Relaxed structures: Mg3ZnGa4

Films of Mg3ZnGa4 with (100) faces were cut to different thicknesses. Each has the bulk's composition, and bare surfaces. Indices refer to the conventional cell of the ordered crystal (Immm). The in-plane lattice was held at the bulk's, and all atoms relaxed.

Mg3ZnGa4 (Immm), relaxed in PBEsol:
{"group": "Immm", "cell": {"a": 3.019, "b": 5.512, "c": 17.636}, "sites": [["Ga", "8l", 0, 0.2569, 0.3781], ["Mg", "2a", 0, 0, 0], ["Mg", "4j", 0, 0.5, 0.2354], ["Zn", "2c", 0, 0, 0.5]]}

The (100) surface of Mg3ZnGa4 (Immm), 4.5 Å film, relaxed in r2SCAN:
24
Lattice="17.375 0 0 0 5.5204 0 0 0 16.0191" pbc="T T F"
Mg 4.57 0 6.478
Mg 12.805 0 6.478
Zn 0 2.76 6.507
Ga 2.136 1.356 6.599
Ga 15.239 1.356 6.599
Mg 8.687 2.76 6.598
Ga 2.136 4.164 6.599
Ga 15.239 4.164 6.599
Mg 0 0 8.01
Zn 8.687 0 8.01
Ga 6.557 1.397 8.01
Ga 10.818 1.397 8.01
Mg 4.152 2.76 8.01
Mg 13.223 2.76 8.01
Ga 6.557 4.124 8.01
Ga 10.818 4.124 8.01
Ga 2.136 1.356 9.42
Ga 15.239 1.356 9.42
Mg 8.687 2.76 9.421
Ga 2.136 4.164 9.42
Ga 15.239 4.164 9.42
Mg 4.57 0 9.541
Mg 12.805 0 9.541
Zn 0 2.76 9.512

The (100) surface of Mg3ZnGa4 (Immm), 4.5 Å film, relaxed in PBEsol:
24
Lattice="17.6361 0 0 0 5.5119 0 0 0 16.0191" pbc="T T F"
Mg 4.644 0 6.474
Mg 12.992 0 6.474
Ga 2.171 1.354 6.623
Ga 15.465 1.354 6.623
Zn 0 2.756 6.632
Mg 8.818 2.756 6.583
Ga 2.171 4.158 6.623
Ga 15.465 4.158 6.623
Mg 0 0 8.01
Zn 8.818 0 8.01
Ga 6.665 1.392 8.01
Ga 10.971 1.392 8.01
Mg 4.237 2.756 8.01
Mg 13.399 2.756 8.01
Ga 6.665 4.12 8.01
Ga 10.971 4.12 8.01
Ga 2.171 1.354 9.397
Ga 15.465 1.354 9.397
Zn 0 2.756 9.387
Mg 8.818 2.756 9.436
Ga 2.171 4.158 9.397
Ga 15.465 4.158 9.397
Mg 4.644 0 9.545
Mg 12.992 0 9.545

The (100) surface of Mg3ZnGa4 (Immm), 6.0 Å film, relaxed in r2SCAN:
32
Lattice="17.375 0 0 0 5.5204 0 0 0 17.5286" pbc="T T F"
Zn 0 2.76 6.34
Ga 2.219 1.374 6.394
Ga 15.156 1.374 6.394
Ga 2.219 4.146 6.394
Ga 15.156 4.146 6.394
Mg 4.637 0 6.723
Mg 12.738 0 6.723
Mg 0 0 7.174
Mg 8.687 2.76 7.328
Mg 4.214 2.76 7.684
Mg 13.161 2.76 7.684
Zn 8.687 0 8.271
Ga 6.53 1.399 8.366
Ga 10.845 1.399 8.366
Ga 6.53 4.121 8.366
Ga 10.845 4.121 8.366
Ga 2.157 1.361 9.162
Ga 15.218 1.361 9.162
Ga 2.157 4.159 9.162
Ga 15.218 4.159 9.162
Zn 0 2.76 9.258
Mg 4.473 0 9.844
Mg 12.902 0 9.844
Mg 0 0 10.2
Mg 8.687 2.76 10.354
Mg 4.05 2.76 10.806
Mg 13.325 2.76 10.806
Ga 6.468 1.386 11.134
Ga 10.907 1.386 11.134
Ga 6.468 4.135 11.134
Ga 10.907 4.135 11.134
Zn 8.687 0 11.188

The (100) surface of Mg3ZnGa4 (Immm), 6.0 Å film, relaxed in PBEsol:
32
Lattice="17.6361 0 0 0 5.5119 0 0 0 17.5286" pbc="T T F"
Ga 2.241 1.374 6.445
Ga 15.395 1.374 6.445
Zn 0 2.756 6.443
Ga 2.241 4.138 6.445
Ga 15.395 4.138 6.445
Mg 4.693 0 6.704
Mg 12.943 0 6.704
Mg 0 0 7.205
Mg 8.818 2.756 7.301
Mg 4.274 2.756 7.714
Mg 13.362 2.756 7.714
Zn 8.818 0 8.325
Ga 6.634 1.395 8.337
Ga 11.002 1.395 8.337
Ga 6.634 4.117 8.337
Ga 11.002 4.117 8.337
Ga 2.184 1.361 9.192
Ga 15.452 1.361 9.192
Zn 0 2.756 9.204
Ga 2.184 4.151 9.192
Ga 15.452 4.151 9.192
Mg 4.544 0 9.815
Mg 13.092 0 9.815
Mg 0 0 10.228
Mg 8.818 2.756 10.324
Mg 4.125 2.756 10.825
Mg 13.511 2.756 10.825
Zn 8.818 0 11.086
Ga 6.577 1.382 11.084
Ga 11.059 1.382 11.084
Ga 6.577 4.13 11.084
Ga 11.059 4.13 11.084

The (100) surface of Mg3ZnGa4 (Immm), 7.5 Å film, relaxed in r2SCAN:
40
Lattice="17.375 0 0 0 5.5204 0 0 0 19.0382" pbc="T T F"
Mg 4.664 0 6.497
Mg 12.711 0 6.497
Mg 8.687 2.76 6.497
Zn 0 2.76 6.681
Ga 2.174 1.355 6.799
Ga 15.201 1.355 6.799
Ga 2.174 4.165 6.799
Ga 15.201 4.165 6.799
Zn 8.687 0 7.204
Mg 4.279 2.76 7.9
Mg 13.096 2.76 7.9
Mg 0 0 7.956
Ga 6.69 1.394 8.012
Ga 10.685 1.394 8.012
Ga 6.69 4.127 8.012
Ga 10.685 4.127 8.012
Mg 4.726 0 9.519
Mg 12.649 0 9.519
Ga 2.229 1.361 9.519
Ga 15.146 1.361 9.519
Zn 0 2.76 9.519
Mg 8.687 2.76 9.519
Ga 2.229 4.159 9.519
Ga 15.146 4.159 9.519
Ga 6.69 1.394 11.026
Ga 10.685 1.394 11.026
Ga 6.69 4.127 11.026
Ga 10.685 4.127 11.026
Mg 0 0 11.082
Mg 4.279 2.76 11.138
Mg 13.096 2.76 11.138
Zn 8.687 0 11.835
Ga 2.174 1.355 12.239
Ga 15.201 1.355 12.239
Ga 2.174 4.165 12.239
Ga 15.201 4.165 12.239
Zn 0 2.76 12.357
Mg 4.664 0 12.541
Mg 12.711 0 12.541
Mg 8.687 2.76 12.541

The (100) surface of Mg3ZnGa4 (Immm), 7.5 Å film, relaxed in PBEsol:
40
Lattice="17.6361 0 0 0 5.5119 0 0 0 19.0382" pbc="T T F"
Mg 4.746 0 6.52
Mg 12.89 0 6.52
Mg 8.818 2.756 6.506
Ga 2.224 1.362 6.856
Ga 15.412 1.362 6.856
Zn 0 2.756 6.854
Ga 2.224 4.15 6.856
Ga 15.412 4.15 6.856
Zn 8.818 0 7.229
Mg 4.386 2.756 7.908
Mg 13.25 2.756 7.908
Mg 0 0 7.968
Ga 6.805 1.384 8.053
Ga 10.831 1.384 8.053
Ga 6.805 4.128 8.053
Ga 10.831 4.128 8.053
Mg 4.781 0 9.519
Mg 12.855 0 9.519
Ga 2.28 1.369 9.519
Ga 15.356 1.369 9.519
Zn 0 2.756 9.519
Mg 8.818 2.756 9.519
Ga 2.28 4.143 9.519
Ga 15.356 4.143 9.519
Ga 6.805 1.384 10.986
Ga 10.831 1.384 10.986
Ga 6.805 4.128 10.986
Ga 10.831 4.128 10.986
Mg 0 0 11.071
Mg 4.386 2.756 11.13
Mg 13.25 2.756 11.13
Zn 8.818 0 11.809
Ga 2.224 1.362 12.182
Ga 15.412 1.362 12.182
Zn 0 2.756 12.185
Ga 2.224 4.15 12.182
Ga 15.412 4.15 12.182
Mg 4.746 0 12.518
Mg 12.89 0 12.518
Mg 8.818 2.756 12.532
